Trigonal MgMoN2 from first principles

This crystal was built from MgMoN2 (P63/mmc) by rearranging the Mg and Mo atoms into a pattern of space group P3m1.

We optimised the atoms and lattice with plane-wave r2SCAN in VASP, keeping the symmetry. For comparison we relaxed it with the machine-learned potential PET-OMAD-S.

Computing times, on virtual CPUs of a shared Intel Xeon server
Method | k-points | One run
r2SCAN (VASP) | 13×13×2 | 4.3 min on 4 CPUs
mTASK (VASP) | 13×13×2 | 5.5 min on 2 CPUs
rSCAN (VASP) | 13×13×2 | 20 min on 1 CPU
HSE06 (VASP) | 8×8×1 | 48 min on 16 CPUs
PET-OMAD-S | n/a | under 1 s on 1 CPU
One run is the wall time to compute the 16-atom cell from scratch, at fixed geometry with those k-points, plus any analysis of its bands, orbitals and charges, which differs between methods.

A machine-learned potential finds that this structure, once disturbed, distorts and gains at least 10 meV per atom. The density of states is a broadened average over interpolated bands, and can be 20% or more from the value at the Fermi level itself.

The crystal is trigonal, P3m1 (No. 156), with a = 2.898 Å, c = 21.777 Å. Its sites are N 1b (1/3, 2/3, 0.3181), 1b (1/3, 2/3, 0.8161), 1c (2/3, 1/3, 0.1928), 1c (2/3, 1/3, 0.6791), 1c (2/3, 1/3, 0.0624), 1c (2/3, 1/3, 0.5590), 1b (1/3, 2/3, 0.4358), 1b (1/3, 2/3, 0.9363); Mg 1a (0, 0, 0.0066), 1a (0, 0, 0.4950), 1a (0, 0, 0.2502), 1b (1/3, 2/3, 0.1275); Mo 1a (0, 0, 0.7489), 1b (1/3, 2/3, 0.6179), 1c (2/3, 1/3, 0.3759), 1c (2/3, 1/3, 0.8784).

At 0 K, PET-OMAD-S finds it unstable, with imaginary vibration in a supercell of 64 atoms (down to 231i cm⁻¹). In r2SCAN another ordering, of space group P63/mmc, lies 411 meV/atom lower.

Property | Method and value
Formation energy (eV/atom) | r2SCAN gives −0.706, PET-OMAD-S gives −0.665
Volume per atom (Å³) | r2SCAN gives 9.90, PET-OMAD-S gives 9.83
Bulk modulus (GPa) | PET-OMAD-S gives 228
Density of states within 0.4 eV of E_F (states/eV per atom) | r2SCAN gives 0.28

It has no band gap in r2SCAN, and the states at the Fermi level are mainly N p and Mo d.

A sample of this composition has been made, with a cell that fits P63/mmc (Wang et al., 2012).